Relaxed structures: W4SSe7

Biaxial strain was applied to W4SSe7 in the (0001) plane. Positive strain is tensile. The atoms and the rest of the lattice relaxed, so that the only stress is the imposed one.

W4SSe7 (P3m1), -2% biaxial strain in the (0001) plane, relaxed in PBE+D3(BJ) (GPAW):
{"group": "P3m1", "cell": {"a": 3.195, "c": 25.586}, "sites": [["S", "1a", 0, 0, 0.9397], ["Se", "1a", 0, 0, 0.3073], ["Se", "1a", 0, 0, 0.4415], ["Se", "1a", 0, 0, 0.8117], ["Se", "1b", "1/3", "2/3", 0.0552], ["Se", "1b", "1/3", "2/3", 0.1894], ["Se", "1b", "1/3", "2/3", 0.5593], ["Se", "1b", "1/3", "2/3", 0.6936], ["W", "1a", 0, 0, 0.1223], ["W", "1a", 0, 0, 0.6265], ["W", "1b", "1/3", "2/3", 0.3744], ["W", "1b", "1/3", "2/3", 0.8792]]}

W4SSe7 (P3m1), -1% biaxial strain in the (0001) plane, relaxed in PBE+D3(BJ) (GPAW):
{"group": "P3m1", "cell": {"a": 3.227, "c": 25.487}, "sites": [["S", "1a", 0, 0, 0.9395], ["Se", "1a", 0, 0, 0.3075], ["Se", "1a", 0, 0, 0.4412], ["Se", "1a", 0, 0, 0.8119], ["Se", "1b", "1/3", "2/3", 0.0555], ["Se", "1b", "1/3", "2/3", 0.1892], ["Se", "1b", "1/3", "2/3", 0.5595], ["Se", "1b", "1/3", "2/3", 0.6933], ["W", "1a", 0, 0, 0.1224], ["W", "1a", 0, 0, 0.6264], ["W", "1b", "1/3", "2/3", 0.3744], ["W", "1b", "1/3", "2/3", 0.8792]]}

W4SSe7 (P3m1), +1% biaxial strain in the (0001) plane, relaxed in PBE+D3(BJ) (GPAW):
{"group": "P3m1", "cell": {"a": 3.292, "c": 25.295}, "sites": [["S", "1a", 0, 0, 0.939], ["Se", "1a", 0, 0, 0.308], ["Se", "1a", 0, 0, 0.4408], ["Se", "1a", 0, 0, 0.8123], ["Se", "1b", "1/3", "2/3", 0.056], ["Se", "1b", "1/3", "2/3", 0.1888], ["Se", "1b", "1/3", "2/3", 0.56], ["Se", "1b", "1/3", "2/3", 0.6928], ["W", "1a", 0, 0, 0.1224], ["W", "1a", 0, 0, 0.6264], ["W", "1b", "1/3", "2/3", 0.3744], ["W", "1b", "1/3", "2/3", 0.8792]]}

W4SSe7 (P3m1), +2% biaxial strain in the (0001) plane, relaxed in PBE+D3(BJ) (GPAW):
{"group": "P3m1", "cell": {"a": 3.325, "c": 25.203}, "sites": [["S", "1a", 0, 0, 0.9388], ["Se", "1a", 0, 0, 0.3082], ["Se", "1a", 0, 0, 0.4406], ["Se", "1a", 0, 0, 0.8125], ["Se", "1b", "1/3", "2/3", 0.0563], ["Se", "1b", "1/3", "2/3", 0.1886], ["Se", "1b", "1/3", "2/3", 0.5602], ["Se", "1b", "1/3", "2/3", 0.6925], ["W", "1a", 0, 0, 0.1224], ["W", "1a", 0, 0, 0.6264], ["W", "1b", "1/3", "2/3", 0.3744], ["W", "1b", "1/3", "2/3", 0.8791]]}

W4SSe7 (P3m1), +2% biaxial strain in the (0001) plane, other dimensions held, relaxed in PBE+D3(BJ) (GPAW):
{"group": "P3m1", "cell": {"a": 3.325, "c": 25.383}, "sites": [["S", "1a", 0, 0, 0.9383], ["Se", "1a", 0, 0, 0.3087], ["Se", "1a", 0, 0, 0.4401], ["Se", "1a", 0, 0, 0.8129], ["Se", "1b", "1/3", "2/3", 0.0568], ["Se", "1b", "1/3", "2/3", 0.1882], ["Se", "1b", "1/3", "2/3", 0.5606], ["Se", "1b", "1/3", "2/3", 0.692], ["W", "1a", 0, 0, 0.1225], ["W", "1a", 0, 0, 0.6263], ["W", "1b", "1/3", "2/3", 0.3744], ["W", "1b", "1/3", "2/3", 0.8791]]}
